Relaxed structures: TiTa5Ru6

Biaxial strain was applied to TiTa5Ru6 in the (010) plane. Positive strain is tensile. Indices refer to the conventional cell of the ordered crystal (P2/m). On the cubic axes of the simpler crystal in which Ti and Ta aren't told apart, (010) is of the type {110}. The atoms and the rest of the lattice relaxed, so that the only stress is the imposed one.

TiTa5Ru6 (P2/m), unstable to distortion according to a learned potential, relaxed in PBE (VASP):
{"group": "P2/m", "cell": {"a": 5.439, "b": 4.376, "c": 7.988, "beta": 96.0}, "sites": [["Ru", "1a", 0, 0, 0], ["Ru", "1f", 0, 0.5, 0.5], ["Ru", "2m", 0.3559, 0, 0.6533], ["Ru", "2n", 0.2986, 0.5, 0.1908], ["Ta", "1d", 0.5, 0, 0], ["Ta", "2m", 0.1382, 0, 0.3293], ["Ta", "2n", 0.2166, 0.5, 0.8463], ["Ti", "1h", 0.5, 0.5, 0.5]]}

TiTa5Ru6 (P2/m), -1% biaxial strain in the (010) plane, relaxed in r2SCAN (VASP):
{"group": "P2/m", "cell": {"a": 5.355, "b": 4.407, "c": 7.872, "beta": 95.91}, "sites": [["Ru", "1a", 0, 0, 0], ["Ru", "1f", 0, 0.5, 0.5], ["Ru", "2m", 0.3555, 0, 0.6539], ["Ru", "2n", 0.2966, 0.5, 0.1915], ["Ta", "1d", 0.5, 0, 0], ["Ta", "2m", 0.1389, 0, 0.3293], ["Ta", "2n", 0.2189, 0.5, 0.8475], ["Ti", "1h", 0.5, 0.5, 0.5]]}

TiTa5Ru6 (P2/m), -1% biaxial strain in the (010) plane, relaxed in PBE (VASP):
{"group": "P2/m", "cell": {"a": 5.384, "b": 4.42, "c": 7.908, "beta": 96.0}, "sites": [["Ru", "1a", 0, 0, 0], ["Ru", "1f", 0, 0.5, 0.5], ["Ru", "2m", 0.3561, 0, 0.6536], ["Ru", "2n", 0.2971, 0.5, 0.1912], ["Ta", "1d", 0.5, 0, 0], ["Ta", "2m", 0.1384, 0, 0.3293], ["Ta", "2n", 0.218, 0.5, 0.8466], ["Ti", "1h", 0.5, 0.5, 0.5]]}

TiTa5Ru6 (P2/m), -2% biaxial strain in the (010) plane, relaxed in r2SCAN (VASP):
{"group": "P2/m", "cell": {"a": 5.301, "b": 4.452, "c": 7.792, "beta": 95.91}, "sites": [["Ru", "1a", 0, 0, 0], ["Ru", "1f", 0, 0.5, 0.5], ["Ru", "2m", 0.3555, 0, 0.6543], ["Ru", "2n", 0.2955, 0.5, 0.1918], ["Ta", "1d", 0.5, 0, 0], ["Ta", "2m", 0.1394, 0, 0.3293], ["Ta", "2n", 0.2198, 0.5, 0.8476], ["Ti", "1h", 0.5, 0.5, 0.5]]}

TiTa5Ru6 (P2/m), -2% biaxial strain in the (010) plane, relaxed in PBE (VASP):
{"group": "P2/m", "cell": {"a": 5.33, "b": 4.465, "c": 7.828, "beta": 96.0}, "sites": [["Ru", "1a", 0, 0, 0], ["Ru", "1f", 0, 0.5, 0.5], ["Ru", "2m", 0.3562, 0, 0.654], ["Ru", "2n", 0.2958, 0.5, 0.1915], ["Ta", "1d", 0.5, 0, 0], ["Ta", "2m", 0.1387, 0, 0.3293], ["Ta", "2n", 0.2191, 0.5, 0.8468], ["Ti", "1h", 0.5, 0.5, 0.5]]}

TiTa5Ru6 (P2/m), -3% biaxial strain in the (010) plane, relaxed in r2SCAN (VASP):
{"group": "P2/m", "cell": {"a": 5.247, "b": 4.498, "c": 7.713, "beta": 95.91}, "sites": [["Ru", "1a", 0, 0, 0], ["Ru", "1f", 0, 0.5, 0.5], ["Ru", "2m", 0.3552, 0, 0.6547], ["Ru", "2n", 0.2945, 0.5, 0.1919], ["Ta", "1d", 0.5, 0, 0], ["Ta", "2m", 0.1401, 0, 0.3294], ["Ta", "2n", 0.2206, 0.5, 0.8476], ["Ti", "1h", 0.5, 0.5, 0.5]]}

TiTa5Ru6 (P2/m), -3% biaxial strain in the (010) plane, relaxed in PBE (VASP):
{"group": "P2/m", "cell": {"a": 5.276, "b": 4.511, "c": 7.749, "beta": 96.0}, "sites": [["Ru", "1a", 0, 0, 0], ["Ru", "1f", 0, 0.5, 0.5], ["Ru", "2m", 0.356, 0, 0.6543], ["Ru", "2n", 0.2946, 0.5, 0.1916], ["Ta", "1d", 0.5, 0, 0], ["Ta", "2m", 0.1394, 0, 0.3295], ["Ta", "2n", 0.2199, 0.5, 0.8469], ["Ti", "1h", 0.5, 0.5, 0.5]]}

TiTa5Ru6 (P2/m), -3% biaxial strain in the (010) plane, other dimensions held, relaxed in r2SCAN (VASP):
{"group": "P2/m", "cell": {"a": 5.247, "b": 4.364, "c": 7.713, "beta": 95.91}, "sites": [["Ru", "1a", 0, 0, 0], ["Ru", "1f", 0, 0.5, 0.5], ["Ru", "2m", 0.3559, 0, 0.6539], ["Ru", "2n", 0.2964, 0.5, 0.1916], ["Ta", "1d", 0.5, 0, 0], ["Ta", "2m", 0.1386, 0, 0.3293], ["Ta", "2n", 0.2186, 0.5, 0.8474], ["Ti", "1h", 0.5, 0.5, 0.5]]}

TiTa5Ru6 (P2/m), -3% biaxial strain in the (010) plane, other dimensions held, relaxed in PBE (VASP):
{"group": "P2/m", "cell": {"a": 5.276, "b": 4.376, "c": 7.749, "beta": 96.0}, "sites": [["Ru", "1a", 0, 0, 0], ["Ru", "1f", 0, 0.5, 0.5], ["Ru", "2m", 0.3566, 0, 0.6536], ["Ru", "2n", 0.2969, 0.5, 0.1912], ["Ta", "1d", 0.5, 0, 0], ["Ta", "2m", 0.1382, 0, 0.3294], ["Ta", "2n", 0.2176, 0.5, 0.8466], ["Ti", "1h", 0.5, 0.5, 0.5]]}
